Magnetic moments of V6FeNi6 (R-3m)

The starting structure is that of Ta6Fe7 (R-3m), with the Fe on one of its sites replaced by Ni, and Ta replaced by V.

VASP relaxed the atoms and the lattice in PBE, with PBE PAW potentials (V_pv, Fe_pv, Ni_pv), a 520 eV cutoff, Gaussian smearing of 0.1 eV and 6×6×6 k-points along the computed cell's own vectors. The spins are collinear and spin–orbit coupling is left out, so no moment has an orbital part. An atom's moment is the part within a sphere round it, so the atoms' moments needn't add up to the cell's. In a test, a search of spin orders like the one below ended with antiparallel spins for three in four known antiferromagnets, and with parallel ones for seven in eight ferromagnets.

Computing times, on virtual CPUs of a shared Intel Xeon server
Method | k-points | Work | Runs | Total CPU time
PBE (VASP) | 6×6×6 | 1 cell of 13 atoms, relaxed | 6 | 44 h
A total includes any relaxation, mostly from another method's geometry, and further runs for band edges, spin states, other properties or references, whose cells and meshes can differ.

The PBE formation energy is against the pure elements, each relaxed by the same method, and has no fitted corrections. In a test on known compounds, such values lay typically 0.05 eV per atom from measured enthalpies, and over 0.18 in one case of ten. It doesn't show whether the crystal is stable against other compounds.

The crystal is trigonal (R-3m). Its 13-atom cell in POSCAR format:
V6FeNi6
1.0
2.3195 4.0175 0
-2.3195 4.0175 0
0 -2.6783 8.3252
V Fe Ni
6 1 6
Direct
0.8356 0.8356 0.5069
0.1644 0.1644 0.4931
0.6509 0.6509 0.9528
0.3491 0.3491 0.0472
0.5454 0.5454 0.6363
0.4546 0.4546 0.3637
0 0 0
0.4126 0.9103 0.2332
0.9103 0.9103 0.2332
0.9103 0.4126 0.2332
0.5874 0.0897 0.7668
0.0897 0.0897 0.7668
0.0897 0.5874 0.7668

Spin moments in μB, in the same order of atoms:
PBE: −0.03 −0.03 0.28 0.28 −0.03 −0.03 0.31 0.03 0.03 0.03 0.03 0.03 0.03

Net spin moment of the 13-atom cell: PBE gives 0.97 μB
Formation energy: PBE gives −0.122 eV/atom
Volume: PBE gives 11.94 Å³ per atom

In PBE the state given has parallel spins, and no gap or one of under 0.1 eV. Its spins started with sizes of 2.5 μB on V, 3 μB on Fe and 1.5 μB on Ni. The crystal was first relaxed from a start with parallel spins, and two other patterns of signs were then tried at that geometry. The first state is the one given. The nearest other had no atom with a moment of 0.1 μB or more, with a net moment of 0.00 μB for this cell, and lay within 1 meV per atom of Fe, Ni or V of it, above or below. So small a difference leaves the true order open. The relaxation kept the symmetry of the atoms and their starting spins. Any distortions of under 0.02 Å were then averaged out.